Relaxed structures: Sr2ZrVS6

In Sr2ZrVS6, every Sr atom was replaced by Ca, Ba or Pb. Each began in the structure of Sr2ZrVS6, and the atoms and the lattice relaxed within its symmetry.

Ba2ZrVS6 (P-3m1), held on the lattice of Sr2ZrVS6, spin-polarized, relaxed in PBE (GPAW):
{"group": "P-3m1", "cell": {"a": 6.697, "c": 5.931}, "sites": [["Ba", "2d", "1/3", "2/3", 0.7699], ["S", "6i", 0.1698, 0.3397, 0.2321], ["V", "1a", 0, 0, 0], ["Zr", "1b", 0, 0, 0.5]]}
